Crystal record: AlLaFe2O6 (R3)

AlLaFe2O6 was derived from TiBiFe2O6 (R3; itself made from BiFeO3 by substitution) by replacing Ti by Al, then replacing Bi by La.

How was it computed?
VASP relaxed the cell in PBEsol, with PBE PAW potentials (O, Al, Fe, La), a 520 eV cutoff, Gaussian smearing of 0.02 eV, at least 30 steps in each loop of a response to a field. That geometry also served for the hybrid r2SCAN0 (VASP). A copy was also relaxed with the machine-learned potential PET-OMat-S.

Computing times, on virtual CPUs of a shared server
Method | k-points | One run
PBEsol (VASP) | 6×6×6 | 3.6 min on 2 CPUs
mBJ (VASP) | 6×6×6 | 17 min on 4 CPUs
r2SCAN0 (VASP) | 3×3×3 | 13 min on 8 CPUs
PET-OMat-S | n/a | under 1 s on 1 CPU
One run is the wall time to compute the 10-atom cell from scratch, at fixed geometry with those k-points, plus any analysis of its bands, orbitals and charges, which differs between methods.

Bulk AlLaFe2O6 was computed with one antiparallel order, which can lower its symmetry. At its relaxed geometry under PBEsol, the parallel order ends about 230 meV per magnetic atom higher, and no other order was tried.

Where are the atoms?
data_AlLaFe2O6
_symmetry_space_group_name_H-M 'R3'
_symmetry_Int_Tables_number 146
_cell_length_a 5.195
_cell_length_b 5.195
_cell_length_c 13.838
_cell_angle_alpha 90
_cell_angle_beta 90
_cell_angle_gamma 120
loop_
_atom_site_label
_atom_site_fract_x
_atom_site_fract_y
_atom_site_fract_z
O1 0.3571 0.2436 0.2192
O2 0.0028 0.3385 0.0423
Al1 0 0 0.9804
Fe1 0 0 0.772
Fe2 0 0 0.2899
La1 0 0 0.5194

What does the calculation predict?
Band gap (eV): PBEsol gives 0.50, r2SCAN0 gives 4.89
Formation energy (eV/atom): PBEsol gives −2.262
Volume per atom (Å³): PBEsol gives 10.78, PET-OMat-S gives 11.45
Bulk modulus (GPa): PET-OMat-S gives 155

In PBEsol the gap is indirect; the valence edge is mainly Fe d and O p; the conduction edge is mainly Fe d.

What is known of its stability?
At 0 K, PET-OMat-S finds no imaginary vibration in a supercell of 80 atoms.